Relaxed structures: Si8C7Ge

A uniaxial stress strained Si8C7Ge along [001]. Positive strain is tensile. Indices refer to the conventional cell of the ordered crystal (Pm). The atoms and the rest of the lattice relaxed, so that the only stress is the imposed one.

Si8C7Ge (Pm), relaxed in r2SCAN (VASP):
{"group": "Pm", "cell": {"a": 5.539, "b": 3.137, "c": 10.633, "beta": 99.88}, "sites": [["C", "1a", 0.0061, 0, 0.9928], ["C", "1a", 0.2502, 0, 0.75], ["C", "1a", 0.4956, 0, 0.5082], ["C", "1b", 0.01, 0.5, 0.5144], ["C", "1b", 0.2488, 0.5, 0.2483], ["C", "1b", 0.4902, 0.5, 0.9849], ["C", "1b", 0.7507, 0.5, 0.7509], ["Ge", "1a", 0.7587, 0, 0.2562], ["Si", "1a", 0.0955, 0, 0.1758], ["Si", "1a", 0.3092, 0, 0.9273], ["Si", "1a", 0.5596, 0, 0.6915], ["Si", "1a", 0.8203, 0, 0.4687], ["Si", "1b", 0.0673, 0.5, 0.6935], ["Si", "1b", 0.313, 0.5, 0.4406], ["Si", "1b", 0.5116, 0.5, 0.1622], ["Si", "1b", 0.8132, 0.5, 0.9346]]}

Si8C7Ge (Pm), relaxed in PBE (GPAW):
{"group": "Pm", "cell": {"a": 5.583, "b": 3.147, "c": 10.732, "beta": 99.88}, "sites": [["C", "1a", 0.0061, 0, 0.9923], ["C", "1a", 0.2503, 0, 0.75], ["C", "1a", 0.4949, 0, 0.5087], ["C", "1b", 0.0102, 0.5, 0.5149], ["C", "1b", 0.2492, 0.5, 0.2491], ["C", "1b", 0.4908, 0.5, 0.984], ["C", "1b", 0.7507, 0.5, 0.7508], ["Ge", "1a", 0.7614, 0, 0.2574], ["Si", "1a", 0.0976, 0, 0.1745], ["Si", "1a", 0.309, 0, 0.9269], ["Si", "1a", 0.5595, 0, 0.6917], ["Si", "1a", 0.8201, 0, 0.4709], ["Si", "1b", 0.067, 0.5, 0.6938], ["Si", "1b", 0.3123, 0.5, 0.4408], ["Si", "1b", 0.5078, 0.5, 0.1602], ["Si", "1b", 0.813, 0.5, 0.934]]}

Si8C7Ge (Pm), -2.4% uniaxial strain along [001], relaxed in r2SCAN (VASP):
{"group": "Pm", "cell": {"a": 5.563, "b": 3.143, "c": 10.378, "beta": 99.38}, "sites": [["C", "1a", 0.0058, 0, 0.9927], ["C", "1a", 0.2498, 0, 0.7489], ["C", "1a", 0.4961, 0, 0.5073], ["C", "1b", 0.0109, 0.5, 0.5129], ["C", "1b", 0.2476, 0.5, 0.2492], ["C", "1b", 0.489, 0.5, 0.9845], ["C", "1b", 0.7506, 0.5, 0.7504], ["Ge", "1a", 0.7566, 0, 0.2545], ["Si", "1a", 0.0959, 0, 0.177], ["Si", "1a", 0.3092, 0, 0.9279], ["Si", "1a", 0.5601, 0, 0.6918], ["Si", "1a", 0.8219, 0, 0.4691], ["Si", "1b", 0.0679, 0.5, 0.6938], ["Si", "1b", 0.3142, 0.5, 0.4406], ["Si", "1b", 0.5113, 0.5, 0.1639], ["Si", "1b", 0.8131, 0.5, 0.9356]]}

Si8C7Ge (Pm), -2.4% uniaxial strain along [001], relaxed in PBE (GPAW):
{"group": "Pm", "cell": {"a": 5.608, "b": 3.156, "c": 10.475, "beta": 99.36}, "sites": [["C", "1a", 0.0055, 0, 0.9922], ["C", "1a", 0.2499, 0, 0.7489], ["C", "1a", 0.4956, 0, 0.5076], ["C", "1b", 0.0114, 0.5, 0.5134], ["C", "1b", 0.2476, 0.5, 0.2498], ["C", "1b", 0.4893, 0.5, 0.9835], ["C", "1b", 0.7507, 0.5, 0.7502], ["Ge", "1a", 0.7588, 0, 0.2556], ["Si", "1a", 0.0979, 0, 0.1758], ["Si", "1a", 0.3089, 0, 0.9275], ["Si", "1a", 0.5602, 0, 0.692], ["Si", "1a", 0.822, 0, 0.4713], ["Si", "1b", 0.0678, 0.5, 0.6941], ["Si", "1b", 0.3139, 0.5, 0.4409], ["Si", "1b", 0.5078, 0.5, 0.162], ["Si", "1b", 0.8128, 0.5, 0.9351]]}

Si8C7Ge (Pm), -1.2% uniaxial strain along [001], relaxed in r2SCAN (VASP):
{"group": "Pm", "cell": {"a": 5.551, "b": 3.141, "c": 10.506, "beta": 99.63}, "sites": [["C", "1a", 0.006, 0, 0.9928], ["C", "1a", 0.25, 0, 0.7495], ["C", "1a", 0.4959, 0, 0.5078], ["C", "1b", 0.0105, 0.5, 0.5136], ["C", "1b", 0.2481, 0.5, 0.2488], ["C", "1b", 0.4896, 0.5, 0.9847], ["C", "1b", 0.7507, 0.5, 0.7506], ["Ge", "1a", 0.7575, 0, 0.2554], ["Si", "1a", 0.0956, 0, 0.1764], ["Si", "1a", 0.3092, 0, 0.9276], ["Si", "1a", 0.5599, 0, 0.6916], ["Si", "1a", 0.8212, 0, 0.4688], ["Si", "1b", 0.0677, 0.5, 0.6936], ["Si", "1b", 0.3137, 0.5, 0.4405], ["Si", "1b", 0.5115, 0.5, 0.1631], ["Si", "1b", 0.8131, 0.5, 0.9351]]}

Si8C7Ge (Pm), -1.2% uniaxial strain along [001], relaxed in PBE (GPAW):
{"group": "Pm", "cell": {"a": 5.594, "b": 3.152, "c": 10.604, "beta": 99.62}, "sites": [["C", "1a", 0.0058, 0, 0.9923], ["C", "1a", 0.2501, 0, 0.7494], ["C", "1a", 0.4953, 0, 0.5081], ["C", "1b", 0.0108, 0.5, 0.5141], ["C", "1b", 0.2484, 0.5, 0.2495], ["C", "1b", 0.49, 0.5, 0.9838], ["C", "1b", 0.7507, 0.5, 0.7505], ["Ge", "1a", 0.76, 0, 0.2565], ["Si", "1a", 0.0978, 0, 0.1752], ["Si", "1a", 0.309, 0, 0.9272], ["Si", "1a", 0.5599, 0, 0.6918], ["Si", "1a", 0.8211, 0, 0.471], ["Si", "1b", 0.0674, 0.5, 0.6939], ["Si", "1b", 0.3131, 0.5, 0.4408], ["Si", "1b", 0.5077, 0.5, 0.1611], ["Si", "1b", 0.8129, 0.5, 0.9346]]}

Si8C7Ge (Pm), +1.2% uniaxial strain along [001], relaxed in r2SCAN (VASP):
{"group": "Pm", "cell": {"a": 5.53, "b": 3.133, "c": 10.761, "beta": 100.16}, "sites": [["C", "1a", 0.0063, 0, 0.9928], ["C", "1a", 0.2504, 0, 0.7505], ["C", "1a", 0.4953, 0, 0.5087], ["C", "1b", 0.0093, 0.5, 0.5151], ["C", "1b", 0.2494, 0.5, 0.2476], ["C", "1b", 0.491, 0.5, 0.9851], ["C", "1b", 0.7507, 0.5, 0.7511], ["Ge", "1a", 0.7601, 0, 0.2571], ["Si", "1a", 0.0953, 0, 0.1751], ["Si", "1a", 0.3093, 0, 0.9271], ["Si", "1a", 0.5594, 0, 0.6915], ["Si", "1a", 0.8194, 0, 0.4687], ["Si", "1b", 0.0669, 0.5, 0.6935], ["Si", "1b", 0.3123, 0.5, 0.4408], ["Si", "1b", 0.5116, 0.5, 0.1613], ["Si", "1b", 0.8132, 0.5, 0.9341]]}

Si8C7Ge (Pm), +1.2% uniaxial strain along [001], relaxed in PBE (GPAW):
{"group": "Pm", "cell": {"a": 5.572, "b": 3.143, "c": 10.861, "beta": 100.16}, "sites": [["C", "1a", 0.0064, 0, 0.9922], ["C", "1a", 0.2505, 0, 0.7505], ["C", "1a", 0.4945, 0, 0.5092], ["C", "1b", 0.0095, 0.5, 0.5157], ["C", "1b", 0.2501, 0.5, 0.2483], ["C", "1b", 0.4917, 0.5, 0.9842], ["C", "1b", 0.7507, 0.5, 0.751], ["Ge", "1a", 0.7629, 0, 0.2583], ["Si", "1a", 0.0975, 0, 0.1739], ["Si", "1a", 0.3091, 0, 0.9266], ["Si", "1a", 0.5591, 0, 0.6916], ["Si", "1a", 0.819, 0, 0.4708], ["Si", "1b", 0.0666, 0.5, 0.6938], ["Si", "1b", 0.3114, 0.5, 0.441], ["Si", "1b", 0.5081, 0.5, 0.1594], ["Si", "1b", 0.8131, 0.5, 0.9335]]}

Si8C7Ge (Pm), +2.4% uniaxial strain along [001], relaxed in r2SCAN (VASP):
{"group": "Pm", "cell": {"a": 5.522, "b": 3.128, "c": 10.888, "beta": 100.43}, "sites": [["C", "1a", 0.0065, 0, 0.9925], ["C", "1a", 0.2505, 0, 0.751], ["C", "1a", 0.495, 0, 0.5092], ["C", "1b", 0.0086, 0.5, 0.5159], ["C", "1b", 0.2501, 0.5, 0.2466], ["C", "1b", 0.4919, 0.5, 0.9851], ["C", "1b", 0.7507, 0.5, 0.7512], ["Ge", "1a", 0.7617, 0, 0.2581], ["Si", "1a", 0.0952, 0, 0.1744], ["Si", "1a", 0.3093, 0, 0.9268], ["Si", "1a", 0.5591, 0, 0.6915], ["Si", "1a", 0.8185, 0, 0.4688], ["Si", "1b", 0.0664, 0.5, 0.6935], ["Si", "1b", 0.3115, 0.5, 0.4413], ["Si", "1b", 0.5117, 0.5, 0.1603], ["Si", "1b", 0.8133, 0.5, 0.9336]]}

Si8C7Ge (Pm), +2.4% uniaxial strain along [001], relaxed in PBE (GPAW):
{"group": "Pm", "cell": {"a": 5.562, "b": 3.139, "c": 10.99, "beta": 100.47}, "sites": [["C", "1a", 0.0067, 0, 0.992], ["C", "1a", 0.2506, 0, 0.751], ["C", "1a", 0.4939, 0, 0.5097], ["C", "1b", 0.0085, 0.5, 0.5166], ["C", "1b", 0.2511, 0.5, 0.2472], ["C", "1b", 0.4927, 0.5, 0.9843], ["C", "1b", 0.7506, 0.5, 0.7512], ["Ge", "1a", 0.7647, 0, 0.2593], ["Si", "1a", 0.0973, 0, 0.1731], ["Si", "1a", 0.3093, 0, 0.9263], ["Si", "1a", 0.5586, 0, 0.6917], ["Si", "1a", 0.8177, 0, 0.4708], ["Si", "1b", 0.066, 0.5, 0.6938], ["Si", "1b", 0.3102, 0.5, 0.4415], ["Si", "1b", 0.5088, 0.5, 0.1585], ["Si", "1b", 0.8133, 0.5, 0.9331]]}

Si8C7Ge (Pm), +2.4% uniaxial strain along [001], other dimensions held, relaxed in r2SCAN (VASP):
{"group": "Pm", "cell": {"a": 5.543, "b": 3.137, "c": 10.888, "beta": 100.12}, "sites": [["C", "1a", 0.006, 0, 0.9926], ["C", "1a", 0.2504, 0, 0.7509], ["C", "1a", 0.4957, 0, 0.5092], ["C", "1b", 0.009, 0.5, 0.5158], ["C", "1b", 0.2497, 0.5, 0.2464], ["C", "1b", 0.4912, 0.5, 0.9851], ["C", "1b", 0.7506, 0.5, 0.7512], ["Ge", "1a", 0.7606, 0, 0.2577], ["Si", "1a", 0.0948, 0, 0.1746], ["Si", "1a", 0.309, 0, 0.9269], ["Si", "1a", 0.5594, 0, 0.6916], ["Si", "1a", 0.8193, 0, 0.4686], ["Si", "1b", 0.0667, 0.5, 0.6935], ["Si", "1b", 0.3124, 0.5, 0.4415], ["Si", "1b", 0.512, 0.5, 0.1607], ["Si", "1b", 0.8131, 0.5, 0.9337]]}

Si8C7Ge (Pm), +2.4% uniaxial strain along [001], other dimensions held, relaxed in PBE (GPAW):
{"group": "Pm", "cell": {"a": 5.587, "b": 3.148, "c": 10.99, "beta": 100.11}, "sites": [["C", "1a", 0.0061, 0, 0.992], ["C", "1a", 0.2505, 0, 0.7509], ["C", "1a", 0.4949, 0, 0.5097], ["C", "1b", 0.0092, 0.5, 0.5164], ["C", "1b", 0.2505, 0.5, 0.2471], ["C", "1b", 0.4918, 0.5, 0.9843], ["C", "1b", 0.7506, 0.5, 0.7512], ["Ge", "1a", 0.7634, 0, 0.2588], ["Si", "1a", 0.0969, 0, 0.1733], ["Si", "1a", 0.3088, 0, 0.9264], ["Si", "1a", 0.5591, 0, 0.6918], ["Si", "1a", 0.8188, 0, 0.4707], ["Si", "1b", 0.0664, 0.5, 0.6938], ["Si", "1b", 0.3114, 0.5, 0.4417], ["Si", "1b", 0.5087, 0.5, 0.1588], ["Si", "1b", 0.813, 0.5, 0.9332]]}
